Relaxed structures: Y2IrPd3Ga4

One point defect at a time was put into Y2IrPd3Ga4: Ga vacancy (site 3 of 3); Pd vacancy (4-fold site). The perfect cell has 30 atoms. Its lattice was held, and the atoms relaxed.

Y2IrPd3Ga4 (P-4m2), relaxed in r2SCAN:
{"group": "P-4m2", "cell": {"a": 4.171, "c": 10.429}, "sites": [["Ga", "1c", 0.5, 0.5, 0.5], ["Ga", "1d", 0, 0, 0.5], ["Ga", "2g", 0, 0.5, 0.1297], ["Ir", "1a", 0, 0, 0], ["Pd", "1b", 0.5, 0.5, 0], ["Pd", "2g", 0, 0.5, 0.3642], ["Y", "2g", 0, 0.5, 0.7576]]}

Y2IrPd3Ga4 (P-4m2), relaxed in PBEsol:
{"group": "P-4m2", "cell": {"a": 4.096, "c": 10.613}, "sites": [["Ga", "1c", 0.5, 0.5, 0.5], ["Ga", "1d", 0, 0, 0.5], ["Ga", "2g", 0, 0.5, 0.1313], ["Ir", "1a", 0, 0, 0], ["Pd", "1b", 0.5, 0.5, 0], ["Pd", "2g", 0, 0.5, 0.3612], ["Y", "2g", 0, 0.5, 0.759]]}

A neutral Ga vacancy (site 3 of 3) in Y2IrPd3Ga4 (P-4m2), 30-atom cell, relaxed in r2SCAN:
29
Lattice="4.171 4.171 0 -8.3419 4.171 0 0 0 10.4288" pbc="T T T"
Ga 2.085 4.171 1.224
Ga -2.048 4.131 1.303
Ga -6.293 4.211 1.303
Y -4.15 2.089 2.327
Y -4.192 6.253 2.327
Y 0 2.085 2.479
Pd -2.012 4.11 3.813
Pd -6.33 4.232 3.813
Pd 2.085 4.171 3.779
Ga -4.171 4.171 5.157
Ga -2.085 6.256 5.165
Ga -0.027 0.226 5.395
Ga -1.877 2.058 5.37
Ga 1.877 2.113 5.37
Ga 0.027 3.945 5.395
Pd 0.051 6.206 6.544
Pd -4.222 6.307 6.544
Pd 0 2.085 7.878
Y -6.233 4.138 7.864
Y -2.109 4.204 7.864
Y 2.085 4.171 7.937
Ga -4.126 2.073 9.056
Ga -4.216 6.269 9.056
Pd -1.899 2.091 10.205
Pd 1.899 2.08 10.205
Ir 0.004 0.101 10.251
Ir -0.004 4.07 10.251
Ir -4.171 4.171 10.412
Pd -2.085 6.256 10.372

A neutral Ga vacancy (site 3 of 3) in Y2IrPd3Ga4 (P-4m2), 30-atom cell, relaxed in PBEsol:
29
Lattice="4.0962 4.0962 0 -8.1923 4.0962 0 0 0 10.6127" pbc="T T T"
Ir -4.096 4.096 0.005
Ga -6.206 4.139 1.334
Ga -1.987 4.053 1.334
Ga 2.048 4.096 1.255
Y -4.086 2.084 2.36
Y -4.106 6.108 2.36
Y 0 2.048 2.526
Pd -1.972 4.038 3.837
Pd 2.048 4.096 3.803
Pd -6.22 4.154 3.837
Ga -4.096 4.096 5.237
Ga -2.048 6.144 5.25
Ga -1.882 2.021 5.439
Ga 1.882 2.075 5.439
Ga -0.031 0.184 5.469
Ga 0.031 3.912 5.469
Pd 0.033 6.115 6.707
Pd -4.129 6.174 6.707
Y -6.133 4.071 8.007
Y -2.059 4.122 8.007
Y 2.048 4.096 8.087
Pd 0 2.048 8.165
Ga -4.071 2.047 9.196
Ga -4.122 6.145 9.196
Ir 0.002 0.11 10.401
Pd 1.899 2.042 10.397
Pd -1.899 2.054 10.397
Ir -0.002 3.986 10.401
Pd -2.048 6.144 10.571

A neutral Pd vacancy (4-fold site) in Y2IrPd3Ga4 (P-4m2), 30-atom cell, relaxed in r2SCAN:
{"group": "C222", "cell": {"a": 5.899, "b": 17.696, "c": 10.429}, "sites": [["Ga", "2c", 0, 0.5, 0.5], ["Ga", "2d", 0, 0, 0.5], ["Ga", "4h", 0, 0.1539, 0.5], ["Ga", "4h", 0, 0.3447, 0.5], ["Ga", "4k", 0.25, 0.25, 0.1473], ["Ga", "8l", 0.2102, 0.422, 0.8971], ["Ir", "2a", 0, 0, 0], ["Ir", "4g", 0, 0.3215, 0], ["Pd", "4g", 0, 0.1664, 0], ["Pd", "4k", 0.25, 0.25, 0.3868], ["Pd", "8l", 0.2417, 0.4235, 0.6556], ["Y", "4k", 0.25, 0.25, 0.7475], ["Y", "8l", 0.2298, 0.0835, 0.2288]]}

A neutral Pd vacancy (4-fold site) in Y2IrPd3Ga4 (P-4m2), 30-atom cell, relaxed in PBEsol:
{"group": "C222", "cell": {"a": 5.793, "b": 17.379, "c": 10.613}, "sites": [["Ga", "2c", 0, 0.5, 0.5], ["Ga", "2d", 0, 0, 0.5], ["Ga", "4h", 0, 0.1568, 0.5], ["Ga", "4h", 0, 0.3415, 0.5], ["Ga", "4k", 0.25, 0.25, 0.1439], ["Ga", "8l", 0.2088, 0.4235, 0.8912], ["Ir", "2a", 0, 0, 0], ["Ir", "4g", 0, 0.3234, 0], ["Pd", "4g", 0, 0.1651, 0], ["Pd", "4k", 0.25, 0.25, 0.3768], ["Pd", "8l", 0.2404, 0.4222, 0.6547], ["Y", "4k", 0.25, 0.25, 0.7503], ["Y", "8l", 0.2266, 0.0844, 0.2326]]}
